Relaxed structures: InAlO3

One point defect at a time was put into InAlO3: O vacancy (4-fold site); Al-on-In antisite. The perfect cell has 40 atoms. Its lattice was held, and the atoms relaxed.

A neutral O vacancy (4-fold site) in InAlO3 (P63/mmc), 40-atom cell, relaxed in PBEsol (doubtful: the result may have an error that comes from the set-up or the analysis):
{"group": "P3m1", "cell": {"a": 6.509, "c": 11.896}, "sites": [["Al", "1a", 0, 0, 0.2353], ["Al", "1c", "2/3", "1/3", 0.7441], ["Al", "3d", 0.0028, 0.5014, 0.2517], ["Al", "3d", 0.1677, 0.3354, 0.7513], ["In", "1b", "1/3", "2/3", 0.0055], ["In", "1b", "1/3", "2/3", 0.5026], ["In", "3d", 0.3197, 0.1599, 0.4966], ["In", "3d", 0.3362, 0.1681, 0.9954], ["O", "1a", 0, 0, 0.0847], ["O", "1b", "1/3", "2/3", 0.2467], ["O", "1b", "1/3", "2/3", 0.7543], ["O", "1c", "2/3", "1/3", 0.5867], ["O", "1c", "2/3", "1/3", 0.9062], ["O", "3d", 0.0023, 0.5012, 0.4073], ["O", "3d", 0.1687, 0.3373, 0.9104], ["O", "3d", 0.17, 0.34, 0.5952], ["O", "3d", 0.3213, 0.1606, 0.2544], ["O", "3d", 0.3329, 0.1665, 0.7524], ["O", "3d", 0.5035, 0.0069, 0.094]]}

A neutral Al-on-In antisite in InAlO3 (P63/mmc), 40-atom cell, relaxed in PBEsol:
{"group": "P-3m1", "cell": {"a": 6.509, "c": 11.896}, "sites": [["Al", "1b", 0, 0, 0.5], ["Al", "2d", "1/3", "2/3", 0.747], ["Al", "6i", 0.1647, 0.3294, 0.2537], ["In", "1a", 0, 0, 0], ["In", "3e", 0, 0.5, 0], ["In", "3f", 0, 0.5, 0.5], ["O", "2c", 0, 0, 0.2445], ["O", "2d", "1/3", "2/3", 0.5877], ["O", "2d", "1/3", "2/3", 0.9048], ["O", "6i", 0.0024, 0.5012, 0.2565], ["O", "6i", 0.1515, 0.303, 0.4132], ["O", "6i", 0.1682, 0.3364, 0.0926]]}
